Relaxed structures: TiMo2AlC2

In TiMo2AlC2, every Mo atom was replaced by V or Nb. Each began in the structure of TiMo2AlC2, and the atoms and the lattice relaxed within its symmetry.

TiMo2AlC2 (P63/mmc), relaxed in PBEsol (our DFT code):
{"group": "P6_3/mmc", "cell": {"a": 2.973, "c": 18.616}, "sites": [["Al", "2b", 0, 0, 0.25], ["C", "4f", "1/3", "2/3", 0.5683], ["Mo", "4f", "1/3", "2/3", 0.1333], ["Ti", "2a", 0, 0, 0]]}

TiMo2AlC2 (P63/mmc), relaxed in LDA (VASP):
{"group": "P6_3/mmc", "cell": {"a": 2.96, "c": 18.503}, "sites": [["Al", "2b", 0, 0, 0.25], ["C", "4f", "1/3", "2/3", 0.5682], ["Mo", "4f", "1/3", "2/3", 0.1335], ["Ti", "2a", 0, 0, 0]]}

TiMo2AlC2 (P63/mmc), relaxed in r2SCAN+SOC (our DFT code):
{"group": "P6_3/mmc", "cell": {"a": 2.988, "c": 18.738}, "sites": [["Al", "2b", 0, 0, 0.25], ["C", "4f", "1/3", "2/3", 0.5684], ["Mo", "4f", "1/3", "2/3", 0.1336], ["Ti", "2a", 0, 0, 0]]}

TiMo2AlC2 (P63/mmc), relaxed in MS1 (VASP):
{"group": "P6_3/mmc", "cell": {"a": 2.987, "c": 18.752}, "sites": [["Al", "2b", 0, 0, 0.25], ["C", "4f", "1/3", "2/3", 0.5682], ["Mo", "4f", "1/3", "2/3", 0.1338], ["Ti", "2a", 0, 0, 0]]}

TiMo2AlC2 (P63/mmc), relaxed in HISS (our DFT code):
{"group": "P6_3/mmc", "cell": {"a": 2.951, "c": 18.688}, "sites": [["Al", "2b", 0, 0, 0.25], ["C", "4f", "1/3", "2/3", 0.5678], ["Mo", "4f", "1/3", "2/3", 0.133], ["Ti", "2a", 0, 0, 0]]}

TiMo2AlC2 (P63/mmc), relaxed in HSE06 (our DFT code):
{"group": "P6_3/mmc", "cell": {"a": 2.966, "c": 18.692}, "sites": [["Al", "2b", 0, 0, 0.25], ["C", "4f", "1/3", "2/3", 0.5681], ["Mo", "4f", "1/3", "2/3", 0.1333], ["Ti", "2a", 0, 0, 0]]}

TiV2AlC2 (P63/mmc), relaxed in PBEsol (our DFT code):
{"group": "P6_3/mmc", "cell": {"a": 2.933, "c": 17.939}, "sites": [["Al", "2b", 0, 0, 0.25], ["C", "4f", "1/3", "2/3", 0.573], ["Ti", "2a", 0, 0, 0], ["V", "4f", "1/3", "2/3", 0.1314]]}

TiV2AlC2 (P63/mmc), relaxed in LDA (VASP):
{"group": "P6_3/mmc", "cell": {"a": 2.915, "c": 17.793}, "sites": [["Al", "2b", 0, 0, 0.25], ["C", "4f", "1/3", "2/3", 0.5731], ["Ti", "2a", 0, 0, 0], ["V", "4f", "1/3", "2/3", 0.1317]]}

TiV2AlC2 (P63/mmc), relaxed in r2SCAN+SOC (our DFT code):
{"group": "P6_3/mmc", "cell": {"a": 2.948, "c": 18.054}, "sites": [["Al", "2b", 0, 0, 0.25], ["C", "4f", "1/3", "2/3", 0.5732], ["Ti", "2a", 0, 0, 0], ["V", "4f", "1/3", "2/3", 0.1316]]}

TiV2AlC2 (P63/mmc), relaxed in MS1 (VASP):
{"group": "P6_3/mmc", "cell": {"a": 2.958, "c": 18.035}, "sites": [["Al", "2b", 0, 0, 0.25], ["C", "4f", "1/3", "2/3", 0.5732], ["Ti", "2a", 0, 0, 0], ["V", "4f", "1/3", "2/3", 0.1321]]}

TiV2AlC2 (P63/mmc), relaxed in HSE06 (our DFT code):
{"group": "P6_3/mmc", "cell": {"a": 2.928, "c": 17.952}, "sites": [["Al", "2b", 0, 0, 0.25], ["C", "4f", "1/3", "2/3", 0.5736], ["Ti", "2a", 0, 0, 0], ["V", "4f", "1/3", "2/3", 0.1316]]}

TiNb2AlC2 (P63/mmc), relaxed in PBEsol (our DFT code):
{"group": "P6_3/mmc", "cell": {"a": 3.078, "c": 18.758}, "sites": [["Al", "2b", 0, 0, 0.25], ["C", "4f", "1/3", "2/3", 0.567], ["Nb", "4f", "1/3", "2/3", 0.1308], ["Ti", "2a", 0, 0, 0]]}

TiNb2AlC2 (P63/mmc), relaxed in LDA (VASP):
{"group": "P6_3/mmc", "cell": {"a": 3.063, "c": 18.626}, "sites": [["Al", "2b", 0, 0, 0.25], ["C", "4f", "1/3", "2/3", 0.567], ["Nb", "4f", "1/3", "2/3", 0.1309], ["Ti", "2a", 0, 0, 0]]}

TiNb2AlC2 (P63/mmc), relaxed in r2SCAN+SOC (our DFT code):
{"group": "P6_3/mmc", "cell": {"a": 3.096, "c": 18.885}, "sites": [["Al", "2b", 0, 0, 0.25], ["C", "4f", "1/3", "2/3", 0.5672], ["Nb", "4f", "1/3", "2/3", 0.1312], ["Ti", "2a", 0, 0, 0]]}

TiNb2AlC2 (P63/mmc), relaxed in MS1 (VASP):
{"group": "P6_3/mmc", "cell": {"a": 3.094, "c": 18.877}, "sites": [["Al", "2b", 0, 0, 0.25], ["C", "4f", "1/3", "2/3", 0.5672], ["Nb", "4f", "1/3", "2/3", 0.1312], ["Ti", "2a", 0, 0, 0]]}

TiNb2AlC2 (P63/mmc), relaxed in HISS (our DFT code):
{"group": "P6_3/mmc", "cell": {"a": 3.069, "c": 18.77}, "sites": [["Al", "2b", 0, 0, 0.25], ["C", "4f", "1/3", "2/3", 0.5669], ["Nb", "4f", "1/3", "2/3", 0.131], ["Ti", "2a", 0, 0, 0]]}

TiNb2AlC2 (P63/mmc), relaxed in HSE06 (our DFT code):
{"group": "P6_3/mmc", "cell": {"a": 3.079, "c": 18.811}, "sites": [["Al", "2b", 0, 0, 0.25], ["C", "4f", "1/3", "2/3", 0.567], ["Nb", "4f", "1/3", "2/3", 0.1309], ["Ti", "2a", 0, 0, 0]]}

TiNb2AlC2 (P63/mmc), held on the lattice of TiMo2AlC2, relaxed in r2SCAN (our DFT code):
{"group": "P6_3/mmc", "cell": {"a": 2.988, "c": 18.735}, "sites": [["Al", "2b", 0, 0, 0.25], ["C", "4f", "1/3", "2/3", 0.5669], ["Nb", "4f", "1/3", "2/3", 0.133], ["Ti", "2a", 0, 0, 0]]}

TiNb2AlC2 (P63/mmc), held on the lattice of TiMo2AlC2, relaxed in PBEsol (our DFT code):
{"group": "P6_3/mmc", "cell": {"a": 2.973, "c": 18.616}, "sites": [["Al", "2b", 0, 0, 0.25], ["C", "4f", "1/3", "2/3", 0.5668], ["Nb", "4f", "1/3", "2/3", 0.1327], ["Ti", "2a", 0, 0, 0]]}

TiNb2AlC2 (P63/mmc), held on the lattice of TiMo2AlC2, relaxed in LDA (VASP):
{"group": "P6_3/mmc", "cell": {"a": 2.96, "c": 18.503}, "sites": [["Al", "2b", 0, 0, 0.25], ["C", "4f", "1/3", "2/3", 0.5667], ["Nb", "4f", "1/3", "2/3", 0.1328], ["Ti", "2a", 0, 0, 0]]}

TiNb2AlC2 (P63/mmc), held on the lattice of TiMo2AlC2, relaxed in r2SCAN+SOC (our DFT code):
{"group": "P6_3/mmc", "cell": {"a": 2.988, "c": 18.738}, "sites": [["Al", "2b", 0, 0, 0.25], ["C", "4f", "1/3", "2/3", 0.5669], ["Nb", "4f", "1/3", "2/3", 0.133], ["Ti", "2a", 0, 0, 0]]}

TiNb2AlC2 (P63/mmc), held on the lattice of TiMo2AlC2, relaxed in MS1 (VASP):
{"group": "P6_3/mmc", "cell": {"a": 2.987, "c": 18.752}, "sites": [["Al", "2b", 0, 0, 0.25], ["C", "4f", "1/3", "2/3", 0.5669], ["Nb", "4f", "1/3", "2/3", 0.1329], ["Ti", "2a", 0, 0, 0]]}

TiNb2AlC2 (P63/mmc), held on the lattice of TiMo2AlC2, relaxed in HSE06 (our DFT code):
{"group": "P6_3/mmc", "cell": {"a": 2.966, "c": 18.696}, "sites": [["Al", "2b", 0, 0, 0.25], ["C", "4f", "1/3", "2/3", 0.5667], ["Nb", "4f", "1/3", "2/3", 0.1327], ["Ti", "2a", 0, 0, 0]]}
